Relaxed structures from a DFT study of Ta on Hf's site in HfO2 (Pca21)

They can include metastable forms and reference structures, such as a clean host or a free molecule. Learned potentials proposed many of the starting structures, and made any amorphous part.

A periodic cell (Hf63O128Ta, charge -2, atomic moments summing to 0.8 μB), relaxed in r2SCAN:
192
Lattice="0 10.0601 10.1175 0 10.0601 -10.1175 -10.4923 10.0601 0" pbc="T T T"
O -1.214 10.302 -8.906
O -3.847 14.916 -8.861
O -6.457 15.289 -8.862
O -9.13 19.849 -8.817
O -1.958 12.978 -8.25
O -7.165 17.952 -8.311
Hf -0.191 8.933 -7.622
Hf -2.766 11.232 -7.624
Hf -5.417 13.925 -7.603
Hf -8.054 16.287 -7.578
O -1.405 10.259 -6.338
O -4.046 14.909 -6.327
O -6.666 15.279 -6.335
O -9.268 19.914 -6.311
O -0.706 7.888 -5.769
O -3.313 12.235 -5.769
O -5.941 12.916 -5.823
O -8.565 17.257 -5.766
O -3.336 17.27 -5.787
O -5.956 17.948 -5.781
O -0.709 12.969 -5.685
O -8.541 22.284 -5.685
Hf -2.434 8.895 -5.063
Hf -5.061 11.252 -5.072
Hf -7.698 13.916 -5.074
Hf -5.08 16.266 -5.053
Hf -7.705 18.963 -5.068
Hf -10.296 21.314 -5.08
Hf -2.465 13.922 -5.033
Hf -10.318 16.27 -5.028
O -1.156 5.179 -3.765
O -3.824 9.878 -3.804
O -6.439 10.226 -3.841
O -1.205 10.26 -3.81
O -9.033 14.895 -3.766
O -3.838 14.918 -3.785
O -6.444 15.272 -3.803
O -1.206 15.284 -3.784
O -9.082 19.942 -3.795
O -3.839 19.928 -3.807
O -6.463 20.321 -3.802
O -9.07 24.977 -3.777
O -7.11 12.878 -3.354
O -1.915 7.882 -3.256
O -4.545 17.276 -3.255
O -1.902 17.933 -3.283
O -4.542 12.238 -3.246
O -1.937 12.939 -3.213
O -9.786 17.279 -3.249
O -7.175 17.951 -3.246
O -9.807 22.295 -3.223
O -7.177 23.002 -3.217
Hf -8.054 11.219 -2.644
Hf -2.769 6.188 -2.514
Hf -5.417 8.889 -2.543
Hf -0.172 8.897 -2.542
Hf -2.803 11.243 -2.536
Hf -5.462 13.923 -2.507
Hf -0.177 13.928 -2.522
Hf -8.038 16.257 -2.484
Hf -2.803 16.285 -2.518
Hf -5.442 18.95 -2.531
Hf -8.056 21.308 -2.533
Hf -0.074 3.756 -2.446
O -1.55 20.178 -1.393
O -4.04 9.871 -1.276
O -6.664 10.284 -1.31
O -1.427 10.258 -1.279
O -4.055 14.893 -1.257
O -6.672 15.255 -1.271
O -1.428 15.287 -1.26
O -9.304 19.95 -1.275
O -4.109 19.955 -1.268
O -6.694 20.315 -1.271
O -9.295 24.984 -1.254
O -1.443 5.19 -1.243
O -8.747 12.518 -1.229
O -9.343 15.01 -1.247
O -3.332 7.21 -0.721
O -5.959 7.91 -0.731
O -0.72 7.895 -0.734
O -3.346 12.241 -0.718
O -6.018 12.882 -0.684
O -0.715 12.93 -0.715
O -8.59 17.298 -0.701
O -3.344 17.275 -0.73
O -5.968 17.942 -0.723
O -0.7 17.946 -0.717
O -8.582 22.309 -0.718
O -3.33 22.294 -0.722
O -5.956 22.994 -0.723
O -8.58 27.365 -0.72
O -0.68 2.854 -0.611
Hf -2.451 3.84 0.021
Hf -5.084 6.221 -0.006
Hf -7.701 8.947 -0.007
Hf -2.455 8.897 -0.009
Hf -5.076 11.228 -0.007
Hf -2.461 13.928 -0.002
Hf -5.108 16.247 -0.002
Hf -10.347 16.278 0.016
Hf -7.702 18.953 0.002
Hf -2.449 18.98 -0.01
Hf -10.327 21.306 -0.009
Hf -5.086 21.308 -0.004
Hf -7.701 23.994 -0.002
Hf -10.32 26.346 0.018
Hf -7.791 13.721 0.134
Ta -9.92 11.476 0.174
O -6.434 10.23 1.248
O -1.21 10.254 1.242
O -9.084 19.943 1.242
O -1.236 5.249 1.283
O -3.826 9.884 1.256
O -9.127 14.88 1.307
O -3.833 14.915 1.266
O -6.472 15.286 1.275
O -1.215 15.286 1.267
O -3.842 19.936 1.253
O -6.451 20.311 1.252
O -9.074 24.966 1.271
O -4.541 7.214 1.801
O -1.921 7.892 1.795
O -4.561 12.243 1.815
O -1.927 12.924 1.793
O -9.779 17.267 1.818
O -4.547 17.262 1.812
O -7.169 17.956 1.821
O -1.918 17.96 1.81
O -9.794 22.301 1.798
O -4.535 22.301 1.798
O -7.158 22.979 1.783
O -9.804 27.312 1.83
O -7.168 13.005 2.003
O -9.937 12.128 2.158
Hf -2.806 6.208 2.526
Hf -5.422 8.892 2.538
Hf -0.178 8.884 2.51
Hf -8.058 11.253 2.494
Hf -2.807 11.25 2.526
Hf -0.178 13.927 2.528
Hf -8.039 16.251 2.528
Hf -2.793 16.28 2.536
Hf -5.41 18.952 2.523
Hf -8.034 21.299 2.506
Hf -0.212 3.894 2.592
Hf -5.403 13.95 2.56
O -1.428 5.235 3.81
O -4.033 9.881 3.783
O -1.423 10.234 3.751
O -6.639 10.254 3.778
O -9.284 14.914 3.823
O -4.022 14.922 3.809
O -6.648 15.31 3.809
O -1.418 15.281 3.806
O -9.27 19.916 3.754
O -4.027 19.946 3.778
O -6.656 20.312 3.768
O -9.299 24.962 3.807
O -0.702 7.889 4.318
O -3.317 12.236 4.347
O -0.727 12.899 4.286
O -8.569 17.259 4.347
O -3.328 17.282 4.335
O -5.936 17.957 4.338
O -8.564 22.294 4.278
O -5.914 12.959 4.399
Hf -7.685 18.938 5.031
Hf -10.332 21.276 4.984
Hf -2.447 8.889 5.054
Hf -5.079 11.241 5.054
Hf -7.685 13.925 5.074
Hf -2.417 13.913 5.094
Hf -10.319 16.287 5.09
Hf -5.062 16.274 5.072
O -1.203 10.246 6.264
O -3.806 14.912 6.329
O -6.439 15.291 6.333
O -9.09 19.898 6.288
O -9.798 22.289 6.671
O -4.556 12.243 6.864
O -1.895 12.908 6.906
O -9.795 17.278 6.887
O -4.533 17.267 6.875
O -7.16 17.951 6.855
Hf -0.191 8.935 7.624
Hf -2.807 11.225 7.581
Hf -5.419 13.924 7.589
Hf -8.052 16.289 7.601
O -4.056 14.915 8.85
O -6.672 15.297 8.854
O -9.252 20.051 8.872

A periodic cell (Hf63O128Ta, atomic moments summing to 0.8 μB), relaxed in r2SCAN:
192
Lattice="0 10.0601 10.1175 0 10.0601 -10.1175 -10.4923 10.0601 0" pbc="T T T"
O -1.206 10.27 -8.872
O -9.083 19.954 -8.868
O -3.83 14.902 -8.849
O -6.453 15.276 -8.848
O -1.925 12.926 -8.285
O -7.167 17.949 -8.298
Hf -0.175 8.893 -7.588
Hf -2.799 11.237 -7.579
Hf -5.421 13.915 -7.577
Hf -8.043 16.264 -7.577
O -1.418 10.243 -6.329
O -4.042 14.903 -6.319
O -6.667 15.274 -6.318
O -9.285 19.933 -6.331
O -0.705 7.888 -5.779
O -3.331 12.233 -5.77
O -5.954 12.915 -5.77
O -0.705 12.913 -5.773
O -8.576 17.263 -5.772
O -3.33 17.264 -5.771
O -5.951 17.945 -5.772
O -8.581 22.298 -5.787
Hf -2.45 8.884 -5.052
Hf -2.45 13.916 -5.05
Hf -7.694 18.944 -5.052
Hf -10.32 21.291 -5.054
Hf -5.076 11.232 -5.049
Hf -7.701 13.911 -5.044
Hf -10.321 16.266 -5.049
Hf -5.074 16.262 -5.048
O -1.201 5.21 -3.787
O -3.83 9.872 -3.792
O -6.456 10.244 -3.793
O -1.206 10.243 -3.796
O -9.076 14.906 -3.788
O -3.828 14.902 -3.79
O -6.452 15.272 -3.788
O -1.205 15.275 -3.788
O -9.075 19.932 -3.796
O -3.829 19.934 -3.792
O -6.451 20.303 -3.792
O -9.075 24.963 -3.791
O -1.916 7.881 -3.247
O -4.541 12.23 -3.241
O -7.164 12.91 -3.237
O -1.916 12.913 -3.245
O -9.785 17.262 -3.242
O -4.539 17.262 -3.243
O -7.162 17.942 -3.245
O -1.915 17.948 -3.241
O -9.785 22.291 -3.248
O -7.163 22.973 -3.248
Hf -0.173 3.848 -2.518
Hf -2.792 6.198 -2.516
Hf -5.416 8.886 -2.524
Hf -0.172 8.882 -2.522
Hf -8.055 11.23 -2.513
Hf -2.795 11.232 -2.522
Hf -5.42 13.912 -2.518
Hf -0.172 13.912 -2.522
Hf -8.04 16.261 -2.52
Hf -2.794 16.264 -2.519
Hf -5.417 18.943 -2.522
Hf -8.041 21.292 -2.522
O -1.411 5.197 -1.257
O -4.036 9.869 -1.262
O -6.653 10.244 -1.265
O -1.415 10.242 -1.264
O -9.285 14.881 -1.255
O -4.04 14.902 -1.26
O -6.663 15.273 -1.259
O -1.416 15.273 -1.261
O -9.285 19.93 -1.265
O -4.034 19.93 -1.264
O -6.661 20.303 -1.264
O -9.287 24.958 -1.262
O -0.712 2.819 -0.685
O -3.325 7.198 -0.712
O -5.949 7.881 -0.717
O -0.706 7.879 -0.716
O -8.567 12.199 -0.69
O -3.33 12.232 -0.716
O -5.957 12.912 -0.712
O -0.707 12.913 -0.715
O -8.575 17.257 -0.715
O -3.328 17.264 -0.713
O -5.952 17.944 -0.716
O -0.706 17.942 -0.718
O -8.575 22.291 -0.717
O -3.331 22.289 -0.713
O -5.954 22.972 -0.715
O -8.567 27.308 -0.709
Hf -2.447 3.846 0.019
Hf -5.072 6.199 0.009
Hf -7.686 8.878 0.004
Hf -2.449 8.883 0.008
Ta -10.291 11.223 0.003
Hf -5.073 11.231 0.007
Hf -7.696 13.915 0.017
Hf -2.45 13.915 0.009
Hf -10.317 16.259 0.011
Hf -5.072 16.263 0.009
Hf -7.696 18.943 0.007
Hf -2.444 18.952 0.005
Hf -10.319 21.292 0.007
Hf -5.072 21.291 0.008
Hf -7.697 23.974 0.009
Hf -10.317 26.324 0.007
O -1.203 5.217 1.273
O -3.83 9.872 1.266
O -6.453 10.246 1.267
O -1.206 10.245 1.266
O -9.07 14.911 1.269
O -3.827 14.904 1.269
O -6.45 15.272 1.267
O -1.205 15.279 1.269
O -9.076 19.932 1.265
O -3.829 19.933 1.267
O -6.452 20.304 1.266
O -9.076 24.964 1.27
O -4.542 7.203 1.815
O -1.917 7.885 1.816
O -4.539 12.233 1.814
O -9.774 12.253 1.774
O -7.157 12.919 1.821
O -1.917 12.916 1.814
O -9.786 17.265 1.815
O -4.539 17.263 1.816
O -7.162 17.944 1.813
O -1.917 17.957 1.814
O -9.787 22.293 1.813
O -4.543 22.294 1.814
O -7.164 22.975 1.814
O -9.785 27.333 1.813
Hf -0.172 3.852 2.538
Hf -2.796 6.203 2.541
Hf -5.418 8.885 2.54
Hf -0.172 8.885 2.539
Hf -8.039 11.239 2.536
Hf -2.796 11.233 2.537
Hf -5.414 13.916 2.54
Hf -0.172 13.915 2.537
Hf -8.041 16.265 2.541
Hf -2.794 16.267 2.537
Hf -5.418 18.945 2.538
Hf -8.041 21.292 2.535
O -1.417 5.219 3.801
O -4.04 9.874 3.797
O -6.664 10.247 3.795
O -1.417 10.247 3.795
O -9.288 14.905 3.798
O -4.038 14.905 3.798
O -6.661 15.276 3.798
O -1.416 15.279 3.798
O -9.286 19.933 3.798
O -4.041 19.933 3.797
O -6.663 20.305 3.796
O -9.29 24.964 3.8
O -0.706 7.886 4.346
O -3.329 12.235 4.343
O -5.952 12.916 4.346
O -0.709 12.916 4.34
O -8.576 17.264 4.347
O -3.329 17.265 4.343
O -5.953 17.946 4.346
O -8.575 22.293 4.335
Hf -2.448 8.886 5.068
Hf -5.073 11.234 5.067
Hf -7.696 13.917 5.066
Hf -2.449 13.917 5.066
Hf -10.32 16.265 5.07
Hf -5.073 16.265 5.07
Hf -7.697 18.946 5.07
Hf -10.32 21.296 5.063
O -1.205 10.249 6.326
O -3.826 14.902 6.327
O -6.451 15.274 6.327
O -9.082 19.935 6.333
O -9.776 22.313 6.847
O -4.539 12.233 6.873
O -1.913 12.913 6.874
O -9.786 17.265 6.878
O -4.537 17.26 6.876
O -7.163 17.945 6.875
Hf -0.172 8.889 7.601
Hf -2.792 11.234 7.596
Hf -5.418 13.913 7.597
Hf -8.041 16.261 7.598
O -1.406 10.257 8.854
O -4.04 14.901 8.856
O -6.662 15.272 8.856
O -9.256 19.894 8.874

A periodic cell (Hf63O128Ta, charge -5), relaxed in r2SCAN:
192
Lattice="0 10.0601 10.1175 0 10.0601 -10.1175 -10.4923 10.0601 0" pbc="T T T"
O -1.326 10.339 -8.862
O -3.845 14.876 -8.912
O -6.473 15.297 -8.87
O -9.178 19.882 -8.845
O -7.179 17.965 -8.293
O -2.097 13.056 -7.86
Hf -0.193 8.979 -7.633
Hf -5.388 13.939 -7.641
Hf -8.051 16.293 -7.587
O -10.031 21.951 -7.605
Hf -2.821 11.201 -7.538
O -6.648 15.273 -6.353
O -1.414 10.232 -6.301
O -4.024 14.895 -6.346
O -9.221 19.827 -6.296
O -0.7 7.89 -5.761
O -5.924 12.923 -5.817
O -8.537 17.229 -5.751
O -3.326 17.257 -5.793
O -5.946 17.935 -5.779
O -3.314 12.175 -5.631
O -8.472 22.22 -5.579
O -0.653 13.004 -5.542
Hf -7.686 13.906 -5.086
Hf -2.433 13.916 -5.073
Hf -10.302 16.282 -5.052
Hf -5.059 16.25 -5.064
Hf -7.686 18.948 -5.059
Hf -10.28 21.303 -5.111
Hf -2.437 8.874 -5.025
Hf -5.087 11.259 -5.027
O -1.17 5.207 -3.793
O -3.826 9.875 -3.782
O -6.449 10.207 -3.821
O -1.195 10.255 -3.8
O -9.025 14.913 -3.807
O -3.833 14.911 -3.805
O -6.443 15.26 -3.82
O -1.215 15.282 -3.791
O -9.076 19.928 -3.794
O -3.796 19.963 -3.775
O -6.444 20.311 -3.79
O -9.078 24.961 -3.786
O -7.124 12.873 -3.348
O -9.786 17.28 -3.265
O -4.551 17.28 -3.264
O -1.918 17.905 -3.299
O -1.926 7.869 -3.231
O -4.581 12.216 -3.175
O -1.972 12.955 -3.172
O -7.169 17.95 -3.228
O -9.828 22.263 -3.189
O -7.196 23.008 -3.194
Hf -0.103 3.796 -2.555
Hf -8.11 11.223 -2.598
Hf -2.783 6.138 -2.467
Hf -5.427 8.876 -2.522
Hf -0.177 8.881 -2.543
Hf -2.815 11.246 -2.528
Hf -5.504 13.916 -2.471
Hf -0.193 13.912 -2.544
Hf -8.036 16.244 -2.486
Hf -2.804 16.265 -2.536
Hf -5.423 18.955 -2.509
Hf -8.066 21.306 -2.547
O -1.607 20.072 -1.404
O -4.052 9.867 -1.261
O -1.435 10.248 -1.271
O -6.67 10.299 -1.295
O -4.045 14.869 -1.264
O -9.362 14.992 -1.292
O -6.612 15.348 -1.298
O -1.438 15.28 -1.27
O -9.313 19.941 -1.279
O -6.711 20.319 -1.272
O -9.329 24.968 -1.261
O -1.436 5.089 -1.227
O -4.13 19.974 -1.243
O -0.773 2.528 -1.106
O -8.753 12.437 -1.147
O -3.327 7.218 -0.714
O -5.981 7.901 -0.736
O -0.721 7.873 -0.732
O -3.355 12.223 -0.692
O -6.055 12.901 -0.652
O -0.72 12.925 -0.711
O -8.591 17.302 -0.724
O -3.363 17.264 -0.742
O -0.717 17.922 -0.693
O -5.957 17.968 -0.697
O -8.584 22.295 -0.718
O -5.948 23.004 -0.709
O -8.582 27.333 -0.694
O -3.306 22.281 -0.624
Hf -5.088 6.203 -0.01
Hf -2.462 8.887 -0.001
Hf -7.767 8.985 -0.024
Hf -5.116 11.237 -0.013
Hf -2.468 13.921 -0.017
Hf -5.128 16.225 -0.012
Hf -10.324 16.253 0.023
Hf -7.711 18.956 -0.009
Hf -2.489 18.961 0.007
Hf -10.334 21.297 -0.019
Hf -5.088 21.325 0.015
Hf -7.72 23.987 -0.008
Hf -10.323 26.347 0.017
Hf -2.03 3.568 0.187
Hf -7.933 13.617 0.287
Ta -10.081 11.728 0.385
O -1.218 10.255 1.246
O -9.09 19.954 1.227
O -1.212 5.247 1.298
O -3.841 9.877 1.265
O -6.458 10.227 1.251
O -3.826 14.915 1.252
O -9.052 15.041 1.304
O -6.437 15.29 1.309
O -1.22 15.279 1.25
O -3.893 19.904 1.278
O -6.476 20.324 1.252
O -9.079 24.968 1.264
O -4.537 7.2 1.808
O -1.928 7.879 1.795
O -4.59 12.237 1.819
O -1.94 12.921 1.79
O -9.767 17.314 1.817
O -4.543 17.267 1.815
O -7.164 17.976 1.812
O -1.907 17.963 1.812
O -9.794 22.307 1.774
O -7.154 22.987 1.778
O -9.811 27.32 1.846
O -4.569 22.253 1.854
O -7.2 13.03 2.159
Hf -0.146 3.777 2.545
Hf -2.794 6.14 2.48
Hf -5.426 8.882 2.531
Hf -0.193 8.878 2.515
Hf -8.073 11.231 2.543
Hf -2.821 11.243 2.522
Hf -0.175 13.927 2.511
Hf -8.002 16.277 2.548
Hf -2.794 16.29 2.516
Hf -5.42 18.959 2.518
Hf -8.034 21.302 2.49
Hf -5.4 13.956 2.57
O -9.275 19.925 3.731
O -1.381 5.257 3.803
O -4.029 9.869 3.798
O -1.437 10.241 3.761
O -6.605 10.251 3.798
O -9.224 14.879 3.808
O -4.008 14.935 3.783
O -6.613 15.326 3.83
O -1.402 15.3 3.776
O -4.05 19.938 3.809
O -6.668 20.316 3.773
O -9.292 24.958 3.783
O -0.719 12.904 4.248
O -8.559 22.302 4.242
O -0.688 7.9 4.33
O -3.331 12.249 4.305
O -3.323 17.282 4.322
O -5.945 17.955 4.333
O -8.576 17.261 4.36
O -5.87 12.981 4.465
Hf -2.429 13.93 5.033
Hf -7.691 18.947 5.043
Hf -10.332 21.273 4.977
Hf -2.446 8.875 5.072
Hf -5.051 11.239 5.085
Hf -7.672 13.922 5.067
Hf -10.324 16.249 5.054
Hf -5.055 16.28 5.074
O -9.096 19.92 6.244
O -1.172 10.251 6.284
O -3.802 14.915 6.288
O -6.451 15.302 6.337
O -9.756 22.333 6.612
O -1.917 12.912 6.744
O -4.523 17.289 6.847
O -4.537 12.24 6.916
O -9.812 17.258 6.886
O -7.176 17.943 6.858
Hf -0.185 8.92 7.636
Hf -2.74 11.295 7.647
Hf -5.431 13.932 7.585
Hf -8.074 16.284 7.602
O -4.192 15.054 8.733
O -9.225 19.904 8.779
O -6.74 15.273 8.856

A periodic cell (Hf63O128Ta, charge -4, atomic moments summing to 0.8 μB), relaxed in r2SCAN:
192
Lattice="0 10.0601 10.1175 0 10.0601 -10.1175 -10.4923 10.0601 0" pbc="T T T"
O -1.257 10.302 -8.89
O -3.843 14.905 -8.87
O -6.457 15.295 -8.864
O -9.141 19.859 -8.82
O -7.17 17.958 -8.296
O -1.968 12.967 -8.233
Hf -0.18 8.954 -7.623
Hf -2.778 11.225 -7.614
Hf -5.41 13.931 -7.61
Hf -8.05 16.296 -7.578
O -9.998 21.956 -7.61
O -1.409 10.243 -6.334
O -4.03 14.903 -6.338
O -6.659 15.271 -6.342
O -9.217 19.829 -6.285
O -0.699 7.886 -5.764
O -5.938 12.92 -5.816
O -3.325 17.262 -5.794
O -5.946 17.932 -5.78
O -3.308 12.229 -5.749
O -8.542 17.229 -5.747
O -0.692 12.991 -5.632
O -8.465 22.224 -5.572
Hf -2.425 8.898 -5.055
Hf -5.064 11.261 -5.055
Hf -7.697 13.915 -5.064
Hf -2.436 13.932 -5.058
Hf -5.066 16.253 -5.053
Hf -7.688 18.946 -5.052
Hf -10.28 21.32 -5.135
Hf -10.308 16.271 -5.03
O -1.167 5.191 -3.781
O -3.82 9.885 -3.8
O -6.441 10.227 -3.83
O -1.192 10.271 -3.822
O -9.025 14.913 -3.779
O -3.827 14.924 -3.793
O -6.439 15.255 -3.816
O -1.202 15.286 -3.796
O -9.077 19.934 -3.788
O -3.817 19.946 -3.793
O -6.451 20.316 -3.789
O -9.068 24.973 -3.782
O -7.134 12.88 -3.324
O -9.789 17.286 -3.253
O -4.549 17.281 -3.259
O -1.917 17.914 -3.296
O -1.918 7.891 -3.248
O -4.557 12.24 -3.223
O -1.951 12.957 -3.197
O -7.171 17.945 -3.226
O -9.819 22.287 -3.213
O -7.177 23.02 -3.186
Hf -0.166 8.909 -2.553
Hf -8.105 11.219 -2.599
Hf -0.102 3.747 -2.46
Hf -2.767 6.188 -2.516
Hf -5.426 8.896 -2.527
Hf -2.806 11.256 -2.538
Hf -5.495 13.923 -2.473
Hf -0.178 13.924 -2.536
Hf -8.038 16.249 -2.473
Hf -2.804 16.277 -2.524
Hf -5.434 18.948 -2.515
Hf -8.065 21.317 -2.549
O -1.583 20.125 -1.404
O -1.434 5.199 -1.255
O -4.047 9.882 -1.272
O -6.667 10.306 -1.3
O -1.431 10.266 -1.283
O -4.041 14.875 -1.255
O -1.423 15.289 -1.269
O -6.605 15.355 -1.296
O -9.308 19.959 -1.277
O -4.123 19.965 -1.26
O -6.706 20.329 -1.271
O -9.295 24.976 -1.258
O -8.804 12.474 -1.161
O -9.357 15.002 -1.249
O -0.828 2.724 -0.861
O -3.334 7.219 -0.728
O -5.968 7.916 -0.73
O -0.716 7.908 -0.732
O -3.358 12.241 -0.709
O -6.063 12.903 -0.657
O -0.719 12.935 -0.715
O -8.587 17.314 -0.715
O -3.354 17.273 -0.738
O -0.709 17.93 -0.705
O -5.954 17.977 -0.69
O -8.584 22.314 -0.717
O -3.368 22.305 -0.711
O -5.96 23.005 -0.713
O -8.573 27.341 -0.701
Hf -2.394 3.827 0.016
Hf -5.083 6.227 -0.008
Hf -2.456 8.901 -0.013
Hf -7.75 8.988 -0.019
Hf -5.108 11.247 -0.008
Hf -2.465 13.936 -0.013
Hf -5.12 16.235 -0.009
Hf -10.333 16.29 0.022
Hf -7.703 18.965 -0.001
Hf -2.461 18.968 -0.004
Hf -10.328 21.312 -0.016
Hf -5.097 21.314 -0.002
Hf -7.701 24.002 -0.01
Hf -10.313 26.349 0.018
Hf -7.928 13.639 0.278
Ta -9.982 11.637 0.382
O -1.227 5.242 1.25
O -1.216 10.262 1.238
O -9.085 19.962 1.233
O -3.831 9.887 1.256
O -6.441 10.227 1.252
O -3.826 14.922 1.265
O -9.07 15.028 1.329
O -6.444 15.296 1.306
O -1.214 15.285 1.256
O -3.861 19.931 1.257
O -6.464 20.329 1.258
O -9.071 24.968 1.27
O -4.536 7.208 1.796
O -1.924 7.89 1.788
O -4.585 12.245 1.819
O -1.936 12.926 1.79
O -9.767 17.314 1.82
O -4.54 17.274 1.824
O -7.163 17.983 1.822
O -1.907 17.96 1.812
O -9.796 22.307 1.791
O -4.545 22.291 1.814
O -7.159 22.99 1.782
O -9.806 27.314 1.841
O -7.204 13.038 2.148
Hf -0.113 3.786 2.491
Hf -2.78 6.184 2.513
Hf -5.42 8.885 2.532
Hf -0.185 8.892 2.508
Hf -2.816 11.25 2.522
Hf -0.176 13.934 2.521
Hf -2.789 16.29 2.529
Hf -5.407 18.965 2.518
Hf -8.033 21.306 2.502
Hf -8.051 11.232 2.558
Hf -5.4 13.962 2.571
Hf -8.002 16.285 2.553
O -9.269 19.922 3.737
O -1.396 5.24 3.781
O -4.02 9.871 3.788
O -6.599 10.242 3.799
O -1.426 10.243 3.753
O -9.236 14.877 3.816
O -4.011 14.932 3.803
O -6.614 15.332 3.833
O -1.409 15.29 3.789
O -4.032 19.947 3.789
O -6.655 20.322 3.773
O -9.296 24.954 3.801
O -0.693 7.891 4.316
O -3.321 12.242 4.324
O -0.725 12.903 4.268
O -3.322 17.285 4.34
O -5.936 17.965 4.337
O -8.562 22.3 4.268
O -5.877 12.98 4.446
O -8.568 17.263 4.363
Hf -7.685 18.955 5.04
Hf -10.33 21.276 4.98
Hf -2.44 8.881 5.063
Hf -5.063 11.237 5.067
Hf -7.669 13.926 5.075
Hf -2.42 13.922 5.068
Hf -10.316 16.254 5.054
Hf -5.059 16.283 5.074
O -1.185 10.244 6.268
O -3.809 14.92 6.32
O -6.44 15.299 6.34
O -9.09 19.922 6.251
O -9.79 22.307 6.652
O -1.916 12.905 6.815
O -4.555 12.242 6.882
O -9.801 17.269 6.881
O -4.534 17.278 6.878
O -7.166 17.956 6.858
Hf -0.181 8.928 7.629
Hf -2.785 11.253 7.61
Hf -5.414 13.928 7.594
Hf -8.064 16.297 7.602
O -4.049 14.924 8.844
O -9.235 19.925 8.791
O -6.67 15.303 8.853
